Relaxed structures from a DFT study of Ir on Zr's site in ZrO2 (P42/nmc)

They can include metastable forms and reference structures, such as a clean host or a free molecule. Learned potentials proposed many of the starting structures, and made any amorphous part.

A periodic cell (IrO96Zr47, atomic moments summing to 0.9 μB), relaxed in r2SCAN:
144
Lattice="0 -7.2017 10.4544 7.2017 -10.8025 0 7.2017 10.8025 0" pbc="T T T"
O 4.501 -6.303 0.282
O 8.098 -6.298 0.278
O 4.51 -2.705 0.282
O 8.107 -2.698 0.294
O 11.696 -2.697 0.294
O 0.898 0.9 0.305
O 4.505 0.898 0.305
O 8.099 0.9 0.275
O 11.702 0.9 0.275
O 4.509 4.506 0.277
O 8.103 4.5 0.281
O 8.094 8.099 0.282
Zr 8.053 -8.09 1.304
Zr 4.492 -4.508 1.317
Zr 8.111 -4.497 1.316
Zr 11.697 -4.495 1.316
Zr 0.849 -0.911 1.307
Zr 4.551 -0.911 1.309
Zr 8.118 -0.893 1.319
Zr 11.688 -0.891 1.321
Zr 4.551 2.714 1.299
Zr 8.119 2.694 1.313
Zr 11.683 2.694 1.314
Zr 8.112 6.294 1.316
O 9.906 -8.23 2.341
O 6.271 -8.097 2.345
O 6.302 -4.503 2.349
O 9.904 -4.528 2.347
O 2.697 -0.773 2.344
O 6.329 2.703 2.347
O 6.303 6.301 2.347
O 2.7 -4.474 2.353
O 6.331 -0.903 2.352
O 9.903 -0.932 2.353
O 13.476 -0.9 2.354
O 9.902 2.732 2.353
O 8.031 -9.89 2.948
O 8.115 -6.357 2.883
O 4.493 -6.273 2.898
O 8.108 -2.731 2.9
O 11.7 -2.729 2.898
O 0.911 -2.648 2.883
O 4.489 -2.648 2.885
O 4.573 0.889 2.949
O 8.135 0.901 2.89
O 11.671 0.9 2.891
O 4.492 4.448 2.88
O 8.108 4.527 2.896
Ir 2.702 0.9 3.605
Zr 6.293 -6.297 3.906
Zr 6.31 -2.709 3.908
Zr 13.495 -2.708 3.908
Zr 9.902 0.901 3.946
Zr 6.311 4.506 3.907
Zr 6.249 -9.902 4
Zr 9.905 -6.391 3.956
Zr 2.7 -6.265 3.958
Zr 9.903 -2.737 3.953
Zr 2.699 -2.614 3.957
Zr 6.355 0.898 3.999
O 9.91 -8.308 4.896
O 2.705 -0.695 4.896
O 6.216 -11.758 4.963
O 6.205 -8.046 4.959
O 9.908 -4.559 4.95
O 6.306 -4.503 4.968
O 13.506 -4.502 4.966
O 2.701 -4.444 4.955
O 6.406 -0.957 4.959
O 9.91 -0.906 4.965
O 9.901 2.706 4.967
O 6.393 2.755 4.96
O 4.497 -9.903 5.525
O 8.157 -6.355 5.493
O 11.656 -6.352 5.493
O 4.445 -6.262 5.525
O 0.954 -2.651 5.496
O 4.453 -2.651 5.494
O 8.164 -2.741 5.519
O 11.653 -2.738 5.518
O 8.111 0.903 5.524
O 8.156 4.539 5.525
O 7.783 -9.901 5.608
O 4.828 0.897 5.61
Zr 8.082 -11.663 6.546
Zr 4.494 -8.078 6.544
Zr 8.088 -8.141 6.547
Zr 11.719 -8.143 6.543
Zr 0.908 -4.464 6.543
Zr 4.491 -4.465 6.545
Zr 8.11 -4.538 6.538
Zr 11.697 -4.537 6.538
Zr 4.509 -0.863 6.546
Zr 8.107 -0.924 6.539
Zr 11.696 -0.925 6.541
Zr 8.109 2.725 6.544
O 9.9 -11.707 7.549
O 9.902 -8.092 7.549
O 6.29 -11.707 7.594
O 2.699 -8.095 7.591
O 6.29 -8.088 7.592
O 2.699 -4.48 7.58
O 6.302 -4.505 7.566
O 9.904 -4.517 7.576
O 13.503 -4.506 7.568
O 6.312 -0.909 7.589
O 9.904 -0.915 7.588
O 6.312 2.71 7.593
O 8.094 -13.509 8.12
O 4.494 -9.9 8.126
O 0.908 -6.291 8.139
O 4.492 -6.291 8.138
O 8.097 -6.296 8.119
O 11.709 -6.296 8.119
O 4.505 -2.704 8.119
O 8.104 -2.713 8.123
O 11.7 -2.713 8.124
O 4.492 0.9 8.15
O 8.107 0.896 8.125
O 8.108 -9.899 8.15
Zr 6.3 -6.302 9.15
Zr 9.904 -6.296 9.141
Zr 13.506 -6.302 9.149
Zr 2.698 -2.709 9.144
Zr 6.299 -13.498 9.154
Zr 2.7 -9.899 9.153
Zr 6.286 -9.908 9.159
Zr 9.901 -9.903 9.175
Zr 2.701 -6.304 9.184
Zr 6.302 -2.693 9.15
Zr 9.902 -2.697 9.153
Zr 6.314 0.895 9.157
O 6.316 -15.305 10.191
O 6.302 -11.703 10.193
O 9.902 -11.707 10.186
O 2.7 -8.113 10.201
O 6.287 -8.101 10.201
O 9.9 -8.095 10.184
O 13.517 -8.102 10.2
O 2.704 -4.49 10.194
O 6.287 -4.5 10.19
O 9.903 -4.503 10.188
O 6.302 -0.9 10.191
O 9.903 -0.901 10.199

A periodic cell (IrO96Zr47, charge +2, atomic moments summing to 2.7 μB), relaxed in r2SCAN:
144
Lattice="0 -7.2017 10.4544 7.2017 -10.8025 0 7.2017 10.8025 0" pbc="T T T"
O 8.103 -6.271 0.236
O 4.493 -2.732 0.239
O 4.504 4.531 0.235
O 8.108 8.072 0.236
O 4.512 -6.325 0.281
O 8.075 -2.688 0.294
O 11.738 -2.686 0.294
O 8.085 0.896 0.277
O 11.725 0.897 0.273
O 8.09 4.479 0.279
O 0.942 0.905 0.369
O 4.467 0.903 0.369
Zr 8.156 -8.039 1.288
Zr 4.527 -4.515 1.303
Zr 8.079 -4.491 1.302
Zr 11.728 -4.491 1.299
Zr 0.948 -0.961 1.28
Zr 4.449 -0.959 1.287
Zr 8.062 -0.896 1.321
Zr 11.738 -0.896 1.32
Zr 8.068 2.684 1.323
Zr 11.739 2.686 1.324
Zr 4.453 2.769 1.28
Zr 8.079 6.288 1.302
O 9.907 -7.759 2.227
O 2.697 -1.244 2.224
O 2.702 -4.56 2.344
O 9.903 -4.447 2.345
O 9.902 -0.869 2.337
O 9.903 2.671 2.341
O 6.384 -8.234 2.372
O 6.304 -4.502 2.36
O 6.22 -0.77 2.376
O 13.586 -0.768 2.371
O 6.219 2.566 2.369
O 6.301 6.302 2.358
O 4.541 -6.387 2.896
O 8.062 -6.23 2.879
O 0.86 -2.783 2.869
O 4.543 -2.777 2.872
O 8.066 -2.616 2.899
O 11.739 -2.617 2.896
O 8.095 0.902 2.888
O 11.71 0.901 2.886
O 8.063 4.421 2.891
O 4.543 4.578 2.876
O 8.438 -9.884 3.105
O 4.164 0.877 3.107
Zr 9.903 -6.186 3.842
Zr 2.702 -2.819 3.836
Zr 6.289 -9.902 3.902
Zr 2.701 -6.369 3.892
Zr 9.903 -2.635 3.893
Zr 6.315 0.898 3.902
Zr 9.903 0.899 3.892
Zr 6.323 -6.307 3.961
Zr 6.28 -2.698 3.955
Zr 13.527 -2.702 3.95
Zr 6.28 4.497 3.955
Ir 2.7 0.9 4.347
O 9.949 -8.052 4.819
O 2.65 -0.952 4.817
O 2.701 -4.609 4.944
O 6.482 -11.663 4.983
O 6.467 -8.143 4.994
O 6.302 -4.502 4.974
O 13.504 -4.504 4.973
O 9.903 -4.394 4.954
O 6.136 -0.86 4.993
O 9.897 -0.865 4.982
O 6.121 2.658 4.985
O 9.912 2.662 4.976
O 4.6 -9.908 5.456
O 4.569 -6.356 5.513
O 8.173 -6.261 5.505
O 11.646 -6.248 5.504
O 0.957 -2.759 5.49
O 4.43 -2.743 5.491
O 8.036 -2.647 5.503
O 11.773 -2.642 5.5
O 8.005 0.905 5.456
O 8.033 4.438 5.508
O 8.415 -9.888 5.667
O 4.185 0.886 5.667
Zr 0.9 -4.554 6.539
Zr 4.499 -4.544 6.542
Zr 8.11 -4.453 6.541
Zr 11.702 -4.447 6.54
Zr 8.078 -11.805 6.576
Zr 4.491 -8.132 6.556
Zr 8.059 -8.008 6.616
Zr 11.728 -8.004 6.588
Zr 4.545 -0.996 6.605
Zr 8.116 -0.875 6.554
Zr 11.701 -0.876 6.564
Zr 8.104 2.671 6.569
O 9.901 -11.741 7.546
O 6.294 -11.71 7.597
O 2.701 -8.107 7.561
O 6.277 -8.084 7.613
O 9.904 -8.071 7.555
O 2.698 -4.496 7.554
O 6.307 -4.494 7.581
O 9.907 -4.523 7.58
O 13.5 -4.496 7.585
O 6.327 -0.924 7.606
O 9.906 -0.878 7.576
O 6.31 2.7 7.603
O 8.087 -13.491 8.096
O 4.502 -9.905 8.09
O 0.901 -6.3 8.146
O 4.495 -6.287 8.15
O 8.085 -6.32 8.13
O 11.721 -6.322 8.123
O 4.518 -2.69 8.101
O 8.126 -2.709 8.114
O 11.69 -2.699 8.114
O 8.103 0.9 8.09
O 8.086 -9.883 8.151
O 4.517 0.876 8.15
Zr 2.702 -9.935 9.148
Zr 9.902 -9.886 9.139
Zr 2.7 -2.666 9.128
Zr 6.291 -13.512 9.156
Zr 6.302 -9.904 9.17
Zr 2.699 -6.292 9.167
Zr 6.29 -6.301 9.19
Zr 9.905 -6.309 9.16
Zr 13.505 -6.299 9.187
Zr 6.326 -2.71 9.156
Zr 9.907 -2.732 9.178
Zr 6.301 0.899 9.169
O 2.702 -8.111 10.145
O 2.702 -4.482 10.145
O 6.317 -15.299 10.205
O 6.292 -11.709 10.203
O 9.904 -11.678 10.174
O 6.28 -8.106 10.212
O 9.908 -8.103 10.19
O 13.529 -8.105 10.206
O 6.291 -4.497 10.206
O 9.903 -4.52 10.206
O 6.314 -0.908 10.205
O 9.901 -0.926 10.189

A periodic cell (IrO96Zr47, charge +5, atomic moments summing to 1.8 μB), relaxed in r2SCAN:
144
Lattice="0 -7.2017 10.4544 7.2017 -10.8025 0 7.2017 10.8025 0" pbc="T T T"
O 8.114 -6.226 0.211
O 4.496 -2.717 0.243
O 8.089 -2.67 0.207
O 11.741 -2.675 0.202
O 8.081 0.912 0.233
O 11.776 0.899 0.241
O 4.473 4.527 0.227
O 8.106 4.478 0.24
O 8.11 8.023 0.217
O 4.544 -6.321 0.261
O 4.473 0.909 0.279
O 0.901 0.902 0.367
Zr 8.086 -8.006 1.2
Zr 11.729 -4.463 1.23
Zr 0.873 -0.993 1.195
Zr 4.523 -4.518 1.27
Zr 8.097 -4.43 1.286
Zr 4.556 -0.923 1.265
Zr 8.127 -0.894 1.272
Zr 11.748 -0.894 1.286
Zr 4.553 2.743 1.262
Zr 8.136 2.694 1.298
Zr 11.745 2.681 1.317
Zr 8.113 6.242 1.31
O 9.945 -4.492 2.337
O 9.924 -0.952 2.302
O 6.289 6.263 2.349
O 6.415 -8.346 2.4
O 2.745 -4.51 2.394
O 6.289 -4.444 2.365
O 6.348 -0.877 2.356
O 13.606 -0.661 2.39
O 2.612 -0.386 2.362
O 2.628 2.239 2.358
O 6.346 2.686 2.355
O 9.919 2.753 2.355
O 8.139 -6.354 2.812
O 0.949 -2.633 2.817
O 11.799 -2.608 2.84
O 4.433 -2.535 2.839
O 8.169 0.902 2.841
O 11.612 0.904 2.839
O 4.445 4.347 2.837
O 4.595 -6.396 2.876
O 8.116 -2.708 2.852
O 4.657 0.903 2.884
O 8.115 4.519 2.89
Ir 3.028 0.903 3.832
Zr 2.745 -6.362 3.899
Zr 9.905 -6.154 3.91
Zr 2.707 -2.855 3.937
Zr 6.308 -2.69 3.894
Zr 13.549 -2.69 3.935
Zr 9.946 -2.635 3.858
Zr 9.885 0.915 3.946
Zr 6.299 4.495 3.905
Zr 6.078 -9.9 3.976
Zr 6.353 -6.312 3.953
Zr 6.474 0.906 3.961
O 8.264 -9.91 4.19
O 10.085 -8.202 4.771
O 2.901 -0.8 4.777
O 9.892 -4.414 4.941
O 6.357 -11.712 5.034
O 6.366 -8.096 5.042
O 2.7 -4.587 4.993
O 6.35 -4.515 4.957
O 13.545 -4.48 4.958
O 6.237 -0.878 4.982
O 9.918 -0.882 4.965
O 6.239 2.691 4.992
O 9.917 2.687 5.006
O 4.38 0.909 5.378
O 4.535 -9.897 5.464
O 4.534 -6.317 5.498
O 8.23 -6.302 5.458
O 11.642 -6.253 5.458
O 1.031 -2.702 5.463
O 4.448 -2.75 5.457
O 8.056 -2.658 5.459
O 11.73 -2.686 5.465
O 8.087 0.909 5.47
O 8.061 4.468 5.511
O 8.177 -9.902 5.625
Zr 11.734 -8.024 6.538
Zr 11.701 -4.463 6.542
Zr 8.09 -4.439 6.513
Zr 4.519 -0.966 6.521
Zr 8.098 -0.906 6.546
Zr 11.668 -0.921 6.549
Zr 8 -11.831 6.638
Zr 4.457 -8.079 6.581
Zr 7.995 -7.968 6.64
Zr 0.897 -4.551 6.554
Zr 4.482 -4.535 6.564
Zr 8.103 2.71 6.585
O 9.883 -11.718 7.471
O 9.887 -8.091 7.469
O 6.241 -11.727 7.644
O 2.686 -8.09 7.63
O 2.689 -4.458 7.608
O 6.298 -4.513 7.582
O 9.892 -4.538 7.564
O 13.493 -4.508 7.592
O 6.309 -0.905 7.582
O 9.886 -0.907 7.588
O 6.307 2.718 7.607
O 6.242 -8.063 7.656
O 8.056 -9.896 8.039
O 4.51 0.898 7.994
O 8.069 -13.472 8.085
O 4.48 -9.904 8.082
O 4.458 -6.277 8.126
O 8.073 -6.331 8.095
O 11.711 -6.336 8.083
O 4.508 -2.664 8.069
O 8.104 -2.723 8.074
O 11.676 -2.718 8.085
O 8.1 0.899 8.081
O 0.91 -6.28 8.153
Zr 2.69 -9.942 9.147
Zr 9.898 -9.874 9.054
Zr 9.904 -6.283 9.118
Zr 2.703 -2.673 9.122
Zr 6.297 -2.7 9.124
Zr 9.89 -2.726 9.149
Zr 6.291 0.871 9.108
Zr 6.263 -13.483 9.158
Zr 6.268 -9.896 9.152
Zr 2.693 -6.299 9.229
Zr 6.263 -6.283 9.171
Zr 13.496 -6.301 9.168
O 9.918 -11.647 10.12
O 9.929 -8.092 10.124
O 6.359 -15.278 10.223
O 6.294 -11.687 10.217
O 6.234 -8.095 10.227
O 13.574 -8.135 10.209
O 2.68 -4.452 10.238
O 6.233 -4.481 10.212
O 9.946 -4.519 10.202
O 6.295 -0.917 10.185
O 9.926 -0.941 10.21
O 2.687 -8.146 10.252

A periodic cell (IrO96Zr47, charge +4, atomic moments summing to 2.7 μB), relaxed in r2SCAN:
144
Lattice="0 -7.2017 10.4544 7.2017 -10.8025 0 7.2017 10.8025 0" pbc="T T T"
O 8.054 -6.224 0.191
O 4.459 -2.724 0.232
O 8.052 -2.677 0.212
O 8.045 0.9 0.232
O 11.738 0.881 0.243
O 4.431 4.511 0.219
O 8.076 4.458 0.241
O 8.064 7.992 0.199
O 4.508 -6.332 0.259
O 11.695 -2.694 0.259
O 4.42 0.898 0.299
O 0.855 0.889 0.369
Zr 8.015 -7.998 1.159
Zr 11.69 -4.484 1.247
Zr 0.809 -1.026 1.162
Zr 4.535 2.74 1.247
Zr 4.49 -4.533 1.264
Zr 8.074 -4.44 1.287
Zr 4.544 -0.944 1.253
Zr 8.087 -0.894 1.286
Zr 11.695 -0.908 1.299
Zr 8.094 2.669 1.307
Zr 11.685 2.669 1.311
Zr 8.089 6.219 1.313
O 9.763 -8.484 2.276
O 6.261 -4.485 2.347
O 9.906 -4.534 2.341
O 9.876 -0.979 2.314
O 6.307 -0.9 2.344
O 2.557 -0.516 2.272
O 6.304 2.688 2.337
O 6.262 6.276 2.34
O 6.358 -8.345 2.386
O 2.713 -4.492 2.383
O 13.555 -0.687 2.387
O 9.873 2.758 2.351
O 8.105 -6.381 2.812
O 0.915 -2.635 2.812
O 4.428 -2.562 2.825
O 8.118 0.892 2.841
O 11.553 0.894 2.828
O 4.428 4.349 2.825
O 4.551 -6.395 2.873
O 8.09 -2.748 2.851
O 11.755 -2.629 2.866
O 4.584 0.892 2.937
O 8.087 4.535 2.881
Ir 2.84 0.893 3.61
Zr 2.704 -6.341 3.918
Zr 6.314 -6.334 3.928
Zr 9.892 -6.236 3.912
Zr 2.7 -2.795 3.926
Zr 6.285 -2.725 3.874
Zr 9.905 -2.68 3.889
Zr 13.517 -2.692 3.919
Zr 9.819 0.899 3.942
Zr 6.272 4.504 3.881
Zr 5.999 -9.912 3.98
Zr 6.395 0.895 4.035
O 8.149 -9.913 4.14
O 10.196 -8.404 4.767
O 2.993 -0.619 4.766
O 9.909 -4.503 4.924
O 6.286 -11.73 5.032
O 6.29 -8.098 5.034
O 2.718 -4.523 4.955
O 6.346 -4.539 4.95
O 13.542 -4.485 4.953
O 6.391 -0.984 4.951
O 9.898 -0.898 4.961
O 9.906 2.681 4.983
O 6.389 2.772 4.958
O 8.242 -6.378 5.448
O 11.639 -6.327 5.449
O 1.037 -2.652 5.443
O 4.445 -2.699 5.442
O 4.484 -9.912 5.47
O 4.48 -6.298 5.496
O 8.151 -2.734 5.471
O 11.681 -2.727 5.48
O 8.093 0.897 5.476
O 8.159 4.514 5.512
O 8.104 -9.912 5.588
O 4.952 0.892 5.653
Zr 11.75 -8.127 6.537
Zr 0.885 -4.519 6.538
Zr 4.463 -4.493 6.544
Zr 8.085 -4.495 6.512
Zr 11.685 -4.527 6.532
Zr 11.638 -0.952 6.537
Zr 4.538 -0.889 6.526
Zr 8.083 -0.939 6.518
Zr 4.427 -8.074 6.556
Zr 8.079 2.721 6.554
Zr 7.982 -11.815 6.65
Zr 7.982 -8.012 6.66
O 9.875 -11.728 7.464
O 9.882 -8.118 7.472
O 6.213 -11.738 7.639
O 2.665 -8.096 7.601
O 6.215 -8.08 7.648
O 6.287 -4.553 7.564
O 9.876 -4.576 7.557
O 13.483 -4.506 7.572
O 2.671 -4.447 7.57
O 6.315 -0.935 7.599
O 9.863 -0.937 7.584
O 6.308 2.712 7.617
O 8.027 -9.913 8.032
O 8.044 -13.471 8.071
O 4.452 -9.917 8.074
O 8.056 -6.364 8.096
O 0.885 -6.272 8.143
O 4.433 -6.284 8.127
O 11.702 -6.326 8.092
O 8.083 -2.765 8.073
O 4.502 -2.708 8.071
O 11.648 -2.741 8.086
O 4.468 0.873 8.121
O 8.081 0.882 8.068
Zr 6.232 -13.488 9.146
Zr 2.661 -9.953 9.12
Zr 6.224 -9.908 9.147
Zr 9.859 -9.886 9.094
Zr 9.905 -6.3 9.114
Zr 2.693 -2.682 9.096
Zr 6.282 -2.711 9.118
Zr 9.866 -2.736 9.143
Zr 6.287 0.844 9.116
Zr 2.661 -6.316 9.204
Zr 6.238 -6.294 9.152
Zr 13.477 -6.321 9.16
O 9.874 -11.669 10.134
O 9.895 -8.099 10.143
O 6.312 -15.291 10.2
O 6.244 -11.691 10.202
O 2.631 -8.162 10.197
O 13.527 -8.155 10.199
O 6.195 -8.102 10.213
O 2.623 -4.462 10.18
O 6.195 -4.499 10.2
O 9.923 -4.535 10.195
O 9.894 -0.953 10.203
O 6.252 -0.944 10.188

A periodic cell (IrO96Zr47, charge +7, atomic moments summing to 1.8 μB), relaxed in r2SCAN:
144
Lattice="0 -7.2017 10.4544 7.2017 -10.8025 0 7.2017 10.8025 0" pbc="T T T"
O 8.113 -6.285 0.239
O 4.523 -2.777 0.208
O 8.077 -2.713 0.173
O 11.677 -2.691 0.225
O 11.716 0.894 0.246
O 4.473 4.532 0.211
O 8.063 8.047 0.191
O 4.484 -6.349 0.261
O 4.512 0.895 0.304
O 8.033 0.875 0.269
O 8.08 4.469 0.262
O 0.878 0.89 0.374
O 2.685 -0.972 1.18
Zr 4.755 -0.983 1.234
Zr 4.507 2.778 1.226
Zr 8.106 -8.036 1.292
Zr 4.488 -4.582 1.312
Zr 8.057 -4.486 1.285
Zr 11.729 -4.481 1.324
Zr 0.606 -0.982 1.263
Zr 8.132 -0.931 1.259
Zr 11.624 -0.896 1.291
Zr 8.06 2.657 1.339
Zr 11.709 2.665 1.346
Zr 8.092 6.251 1.269
O 6.354 -8.296 2.389
O 9.873 -4.557 2.361
O 2.67 -4.53 2.424
O 6.258 -4.464 2.382
O 9.87 -0.908 2.375
O 6.382 -0.827 2.427
O 6.161 2.493 2.426
O 9.885 2.734 2.369
O 6.363 6.424 2.377
O 10.014 -8.279 2.499
O 13.378 -0.83 2.451
O 8.094 -6.373 2.837
O 8.077 -2.719 2.829
O 4.412 -2.533 2.843
O 4.525 4.546 2.813
O 4.54 -6.372 2.888
O 11.684 -2.727 2.861
O 0.984 -2.476 2.851
O 11.615 0.929 2.867
O 8.121 0.959 2.897
O 8.019 4.402 2.881
O 4.249 0.45 2.994
O 8.33 -10.143 3.103
Zr 6.15 -9.917 3.932
Zr 2.67 -6.435 3.898
Zr 9.901 -6.138 3.875
Zr 6.271 -2.693 3.908
Zr 13.505 -2.732 3.928
Zr 9.873 -2.643 3.877
Zr 9.865 0.885 3.948
Zr 6.312 -6.323 3.973
Zr 2.695 -2.944 3.952
Zr 6.373 0.901 3.98
Ir 2.764 0.961 3.956
Zr 6.266 4.442 3.957
O 2.521 -0.705 4.802
O 9.437 -8.349 4.869
O 6.581 -11.656 5.004
O 6.592 -8.188 4.994
O 2.797 -4.683 5.003
O 13.411 -4.592 4.984
O 6.211 -4.471 4.976
O 9.98 -4.382 4.967
O 6.143 -0.889 5.014
O 9.916 -0.9 5.013
O 9.909 2.641 5.056
O 6.242 2.685 5.066
O 8.188 -6.167 5.443
O 0.982 -2.895 5.421
O 8.025 -2.661 5.437
O 4.272 1.025 5.389
O 4.613 -9.917 5.463
O 4.656 -6.42 5.526
O 11.458 -6.409 5.452
O 4.295 -2.684 5.477
O 11.879 -2.643 5.485
O 8.019 0.872 5.466
O 8.094 4.43 5.502
Zr 4.504 -4.549 6.53
Zr 11.693 -4.494 6.511
Zr 4.522 -0.924 6.548
Zr 8.034 -12.026 6.593
Zr 4.463 -8.136 6.621
Zr 8.02 -7.822 6.648
Zr 0.886 -4.641 6.598
Zr 8.087 -4.396 6.559
Zr 8.095 -0.916 6.557
Zr 11.699 -0.916 6.566
Zr 8.122 2.664 6.593
O 8.067 -9.922 6.678
Zr 11.77 -8.062 6.658
O 9.885 -11.757 7.527
O 9.893 -8.074 7.567
O 2.691 -4.51 7.631
O 6.304 -4.503 7.605
O 9.884 -4.54 7.589
O 13.49 -4.547 7.608
O 6.293 -0.904 7.606
O 9.9 -0.905 7.608
O 6.275 -11.753 7.661
O 2.697 -8.122 7.697
O 6.247 -8.073 7.673
O 6.34 2.699 7.672
O 4.528 0.892 8.035
O 8.073 -13.543 8.084
O 4.469 -9.953 8.074
O 8.094 -9.916 8.146
O 8.07 -6.29 8.118
O 11.724 -6.318 8.093
O 4.471 -6.25 8.129
O 11.668 -2.761 8.087
O 4.512 -2.69 8.061
O 8.105 -2.693 8.079
O 8.103 0.854 8.061
O 0.912 -6.299 8.155
Zr 2.67 -10.065 9.114
Zr 9.918 -6.295 9.131
Zr 6.293 -2.709 9.137
Zr 2.724 -2.65 9.129
Zr 6.329 0.844 9.145
Zr 6.252 -13.538 9.162
Zr 6.184 -9.987 9.195
Zr 10.016 -9.895 9.169
Zr 6.262 -6.283 9.193
Zr 13.504 -6.283 9.198
Zr 2.707 -6.176 9.171
Zr 9.891 -2.787 9.174
O 6.336 -15.298 10.249
O 6.276 -11.757 10.247
O 9.914 -11.677 10.178
O 2.695 -8.132 10.162
O 6.278 -8.148 10.232
O 9.898 -8.101 10.208
O 13.48 -8.136 10.248
O 6.266 -4.477 10.238
O 9.865 -4.548 10.231
O 9.896 -0.968 10.235
O 6.271 -0.924 10.22
O 2.69 -4.455 10.275

A periodic cell (IrO96Zr47, charge +6, atomic moments summing to 0.9 μB), relaxed in r2SCAN:
144
Lattice="0 -7.2017 10.4544 7.2017 -10.8025 0 7.2017 10.8025 0" pbc="T T T"
O 8.105 -6.233 0.198
O 4.489 -2.735 0.226
O 8.073 -2.677 0.199
O 11.729 -2.678 0.198
O 8.058 0.905 0.232
O 11.757 0.894 0.235
O 4.465 4.532 0.207
O 8.089 4.468 0.236
O 8.093 8.02 0.207
O 4.525 -6.329 0.258
O 0.89 0.899 0.347
O 4.466 0.902 0.286
Zr 8.069 -8.01 1.189
Zr 11.72 -4.46 1.226
Zr 0.856 -0.996 1.185
Zr 4.545 -0.948 1.236
Zr 4.541 2.757 1.231
Zr 4.515 -4.532 1.274
Zr 8.077 -4.439 1.273
Zr 8.111 -0.901 1.268
Zr 11.738 -0.898 1.28
Zr 8.123 2.685 1.299
Zr 11.732 2.676 1.316
Zr 8.094 6.235 1.301
O 9.929 -4.486 2.336
O 9.913 -0.956 2.295
O 2.603 -0.368 2.344
O 2.618 2.204 2.333
O 6.41 -8.353 2.403
O 2.728 -4.53 2.397
O 6.282 -4.454 2.369
O 6.32 -0.858 2.366
O 13.6 -0.667 2.396
O 6.318 2.658 2.363
O 9.908 2.746 2.358
O 6.275 6.26 2.355
O 8.133 -6.362 2.802
O 8.094 -2.695 2.844
O 0.943 -2.636 2.805
O 11.791 -2.608 2.837
O 4.418 -2.549 2.819
O 8.171 0.896 2.839
O 11.606 0.899 2.834
O 4.425 4.345 2.818
O 4.588 -6.407 2.877
O 4.662 0.899 2.921
O 8.091 4.496 2.883
Zr 9.933 -2.628 3.847
Ir 3.047 0.9 3.814
Zr 2.729 -6.379 3.893
Zr 9.891 -6.117 3.895
Zr 2.696 -2.896 3.923
Zr 6.293 -2.7 3.896
Zr 13.541 -2.692 3.935
Zr 9.887 0.909 3.947
Zr 6.283 4.491 3.903
Zr 6.073 -9.905 3.965
Zr 6.346 -6.327 3.953
Zr 6.502 0.899 3.983
O 8.293 -9.916 4.189
O 10.13 -8.213 4.696
O 2.941 -0.8 4.709
O 9.892 -4.397 4.946
O 6.38 -11.699 5.042
O 2.698 -4.611 4.997
O 6.339 -4.526 4.956
O 13.536 -4.486 4.958
O 6.231 -0.886 4.994
O 9.907 -0.888 4.969
O 6.232 2.686 5.002
O 9.909 2.68 5.013
O 6.388 -8.12 5.052
O 11.621 -6.265 5.446
O 4.429 -2.749 5.445
O 4.366 0.904 5.406
O 4.529 -9.904 5.454
O 4.545 -6.334 5.497
O 8.243 -6.317 5.45
O 1.039 -2.699 5.45
O 8.04 -2.667 5.454
O 11.743 -2.678 5.461
O 8.086 0.903 5.472
O 8.05 4.462 5.502
O 8.257 -9.908 5.609
Zr 0.891 -4.556 6.548
Zr 11.693 -4.462 6.538
Zr 8.084 -4.447 6.512
Zr 4.529 -0.974 6.534
Zr 8.094 -0.919 6.547
Zr 4.445 -8.092 6.583
Zr 11.746 -8.029 6.553
Zr 4.475 -4.547 6.563
Zr 11.653 -0.921 6.55
Zr 8.101 2.711 6.588
Zr 7.976 -11.841 6.651
Zr 7.973 -7.97 6.66
O 9.882 -8.11 7.444
O 9.877 -11.72 7.45
O 2.68 -8.088 7.637
O 9.882 -4.554 7.566
O 2.68 -4.455 7.606
O 6.294 -4.521 7.584
O 13.485 -4.513 7.59
O 6.309 -0.918 7.596
O 9.879 -0.915 7.592
O 6.309 2.717 7.619
O 6.221 -11.734 7.656
O 6.223 -8.066 7.671
O 8.041 -9.904 8.025
O 4.51 0.889 7.995
O 8.054 -13.472 8.075
O 4.469 -9.909 8.073
O 0.905 -6.279 8.141
O 4.448 -6.269 8.126
O 8.062 -6.344 8.094
O 11.704 -6.347 8.08
O 4.503 -2.668 8.059
O 8.101 -2.732 8.067
O 11.662 -2.735 8.082
O 8.094 0.894 8.075
Zr 9.889 -9.88 9.044
Zr 2.679 -9.952 9.141
Zr 9.9 -6.283 9.118
Zr 2.694 -2.678 9.112
Zr 6.293 -2.7 9.122
Zr 6.291 0.867 9.113
Zr 6.249 -13.493 9.158
Zr 6.256 -9.909 9.151
Zr 2.683 -6.305 9.226
Zr 6.252 -6.29 9.176
Zr 13.493 -6.305 9.166
Zr 9.881 -2.733 9.153
O 9.908 -11.652 10.11
O 9.908 -8.098 10.114
O 6.346 -15.284 10.228
O 6.283 -11.698 10.222
O 6.218 -8.108 10.234
O 13.561 -8.137 10.216
O 2.678 -4.454 10.237
O 6.216 -4.483 10.214
O 9.925 -4.528 10.21
O 6.289 -0.92 10.194
O 9.907 -0.946 10.214
O 2.681 -8.155 10.256
